Relaxed structures: Co3O4

Biaxial strain was applied to Co3O4 in the (111) plane. Positive strain is tensile. The atoms and the rest of the lattice relaxed, so that the only stress is the imposed one.

Co3O4 (Fd-3m), +0.8% biaxial strain in the (111) plane, spin-polarized, relaxed in PBEsol (VASP):
{"group": "R-3m", "cell": {"a": 5.682, "c": 13.697}, "sites": [["Co", "3b", 0, 0, 0.5], ["Co", "6c", 0, 0, 0.1235], ["Co", "9e", 0, 0.5, 0], ["O", "6c", 0, 0, 0.2621], ["O", "18h", 0.0332, 0.5166, 0.2542]]}

Co3O4 (Fd-3m), +1.6% biaxial strain in the (111) plane, spin-polarized, relaxed in PBEsol (VASP):
{"group": "R-3m", "cell": {"a": 5.728, "c": 13.587}, "sites": [["Co", "3b", 0, 0, 0.5], ["Co", "6c", 0, 0, 0.1219], ["Co", "9e", 0, 0.5, 0], ["O", "6c", 0, 0, 0.2619], ["O", "18h", 0.0337, 0.5168, 0.2544]]}

Co3O4 (Fd-3m), +2.4% biaxial strain in the (111) plane, spin-polarized, relaxed in PBEsol (VASP):
{"group": "R-3m", "cell": {"a": 5.773, "c": 13.478}, "sites": [["Co", "3b", 0, 0, 0.5], ["Co", "6c", 0, 0, 0.1204], ["Co", "9e", 0, 0.5, 0], ["O", "6c", 0, 0, 0.2616], ["O", "18h", 0.0341, 0.5171, 0.2546]]}

Co3O4 (Fd-3m), +2.4% biaxial strain in the (111) plane, other dimensions held, spin-polarized, relaxed in PBEsol (VASP):
{"group": "R-3m", "cell": {"a": 5.773, "c": 13.809}, "sites": [["Co", "3a", 0, 0, 0], ["Co", "6c", 0, 0, 0.377], ["Co", "9d", 0, 0.5, 0.5], ["O", "6c", 0, 0, 0.2374], ["O", "18h", 0.0351, 0.5175, 0.7546]]}
